Relaxed structures: Hf2Zr3Se7Te3

Sheets with different numbers of layers were taken from layered Hf2Zr3Se7Te3, stacked as in the bulk. Each sheet stands free in vacuum, and its atoms and in-plane lattice relaxed.

Hf2Zr3Se7Te3 (Cm), relaxed in rVV10:
{"group": "Cm", "cell": {"a": 23.799, "b": 3.856, "c": 9.32, "beta": 103.74}, "sites": [["Hf", "2a", 0.0992, 0.5, 0.7983], ["Hf", "2a", 0.4013, 0, 0.1994], ["Se", "2a", 0.0171, 0, 0.7119], ["Se", "2a", 0.0823, 0.5, 0.074], ["Se", "2a", 0.1183, 0.5, 0.5247], ["Se", "2a", 0.1803, 0, 0.8857], ["Se", "2a", 0.2843, 0.5, 0.6885], ["Se", "2a", 0.3848, 0, 0.4794], ["Se", "2a", 0.4166, 0, 0.9193], ["Te", "2a", 0.2089, 0, 0.3033], ["Te", "2a", 0.3099, 0.5, 0.0994], ["Te", "2a", 0.4932, 0.5, 0.3016], ["Zr", "2a", 0.2007, 0, 0.6113], ["Zr", "2a", 0.3033, 0.5, 0.4149], ["Zr", "2a", 0.4996, 0.5, 0.9881]]}

A sheet of Hf2Zr3Se7Te3 (Cm), 1 layer, relaxed in r2SCAN+D3(BJ):
15
Lattice="16.7338 -0.0132 0 -0.4397 3.824 0 0 0 16.6549" pbc="T T F"
Te 7.577 2.808 6.388
Te 4.317 0.496 6.469
Se 11.104 1.277 6.778
Se 14.061 3.554 6.849
Se 0.813 2.031 6.886
Zr 6.635 0.763 8.247
Hf 3.051 2.288 8.314
Zr 9.759 3.059 8.296
Hf 13.213 1.519 8.385
Zr 16.222 3.802 8.409
Se 5.314 2.548 9.725
Se 8.81 1.013 9.781
Se 11.901 3.306 9.898
Se 15.347 1.765 9.957
Te 2.23 0.256 10.181

A sheet of Hf2Zr3Se7Te3 (Cm), 1 layer, relaxed in rVV10:
15
Lattice="16.882 -0.0008 0 -0.4407 3.8331 0 0 0 16.6549" pbc="T T F"
Te 4.387 0.504 6.43
Te 7.642 2.821 6.377
Se 11.19 1.287 6.75
Se 0.835 2.038 6.827
Se 14.182 3.573 6.795
Zr 6.705 0.771 8.288
Hf 3.078 2.296 8.302
Zr 9.851 3.075 8.313
Hf 13.33 1.533 8.38
Zr 16.36 3.823 8.373
Se 8.888 1.022 9.839
Se 5.34 2.556 9.776
Se 12.014 3.323 9.936
Se 15.492 1.781 9.97
Te 2.234 0.257 10.206

A sheet of Hf2Zr3Se7Te3 (Cm), 2 layers, relaxed in r2SCAN+D3(BJ):
30
Lattice="16.7284 -0.0105 0 -0.4389 3.8174 0 0 0 23.0793" pbc="T T F"
Te 4.377 0.503 6.493
Te 7.56 2.803 6.473
Se 11.061 1.272 6.789
Se 0.865 2.033 6.802
Se 14.046 3.549 6.764
Zr 6.636 0.763 8.349
Hf 13.22 1.52 8.316
Hf 3.063 2.286 8.309
Zr 9.757 3.056 8.342
Zr 16.23 3.8 8.294
Se 5.281 2.541 9.806
Se 8.828 1.015 9.854
Se 15.373 1.768 9.855
Se 11.953 3.308 9.864
Te 2.188 0.252 10.128
Te 14.19 3.565 12.938
Te 11.007 1.266 12.954
Se 4.391 0.505 13.186
Se 0.953 2.044 13.23
Se 7.501 2.796 13.223
Zr 6.571 0.756 14.716
Hf 3.122 2.293 14.746
Zr 0.102 0.012 14.796
Zr 13.27 1.526 14.8
Hf 9.687 3.048 14.751
Se 11.903 3.303 16.246
Se 2.308 0.265 16.299
Se 15.467 1.778 16.305
Se 5.275 2.54 16.279
Te 8.804 1.012 16.581

A sheet of Hf2Zr3Se7Te3 (Cm), 2 layers, relaxed in rVV10:
30
Lattice="16.8858 0.0012 0 -0.4404 3.8301 0 0 0 23.0793" pbc="T T F"
Te 4.452 0.512 6.458
Te 7.627 2.817 6.457
Se 11.157 1.283 6.747
Se 0.895 2.043 6.746
Se 14.184 3.571 6.699
Hf 13.345 1.534 8.294
Hf 3.097 2.296 8.304
Zr 9.856 3.074 8.345
Zr 16.38 3.824 8.255
Zr 6.713 0.772 8.391
Se 8.92 1.026 9.907
Se 15.526 1.785 9.864
Se 5.318 2.552 9.864
Se 12.076 3.329 9.888
Te 2.196 0.253 10.153
Te 11.131 1.28 12.925
Te 14.321 3.587 12.926
Se 4.426 0.509 13.135
Se 0.949 2.049 13.205
Se 7.582 2.812 13.169
Zr 6.622 0.761 14.687
Hf 3.149 2.302 14.745
Hf 9.774 3.064 14.748
Zr 0.104 0.012 14.817
Zr 13.405 1.541 14.842
Se 2.33 0.268 16.342
Se 5.33 2.553 16.298
Se 11.994 3.319 16.298
Se 15.61 1.795 16.367
Te 8.866 1.019 16.614
